Computed properties of CsMg2Zn2As3 (Pmmm)

CsMg2Zn2As3 was derived from CsMg2Cd2As3 (P-4m2) by relaxing it anew from a structure of space group Pmmm, then replacing Cd by Zn.

Method
The geometry is from r2SCAN (VASP, 450 eV cutoff) under symmetry constraints. Single-point runs followed with the hybrid HSE06 (VASP). Values from PBEsol (VASP) follow a separate relaxation.

Computing times, on virtual CPUs of a shared Intel Xeon server
Method | k-points | One run
r2SCAN (VASP) | 9×9×4 | 5 min on 6 CPUs
PBEsol (VASP) | 9×9×4 | 3.6 min on 1 CPU
HSE06 (VASP) | 8×8×4 | 28 min on 16 CPUs
One run is the wall time to compute the 8-atom cell from scratch, at fixed geometry with those k-points, plus any analysis of its bands, orbitals and charges, which differs between methods. HSE06 (VASP) takes its exact exchange from every second k-point along each axis.

Properties
Property | r2SCAN | HSE06 | PBEsol
Band gap (eV) | 1.11 | 1.46 | 0.68
Formation energy (eV/atom) | −0.641 | n/a | −0.481
Volume per atom (Å³) | 25.03 | n/a | 24.33
Harmonic-mean electron mass (m_e) | 0.172 | n/a | 0.126
Harmonic-mean hole mass (m_e) | 0.31 | n/a | 0.25

In r2SCAN the gap is direct; the valence edge is mainly As p.

Stability
At 0 K, the machine-learned potential PET-MAD-S 1.6 finds a vibration that is very soft or unstable.

Structure
The crystal is orthorhombic (Pmmm). Its primitive cell in JSON:
{"lattice_angstrom": [[4.209, 0.0, 0.0], [0.0, 4.4102, 0.0], [0.0, 0.0, 10.787]], "species": ["Mg", "Mg", "As", "As", "As", "Zn", "Zn", "Cs"], "fractional": [[0.5, 0.0, 0.347], [0.5, 0.0, 0.653], [0.0, 0.0, 0.5], [0.5, 0.5, 0.22], [0.5, 0.5, 0.78], [0.0, 0.5, 0.3439], [0.0, 0.5, 0.6561], [0.0, 0.0, 0.0]]}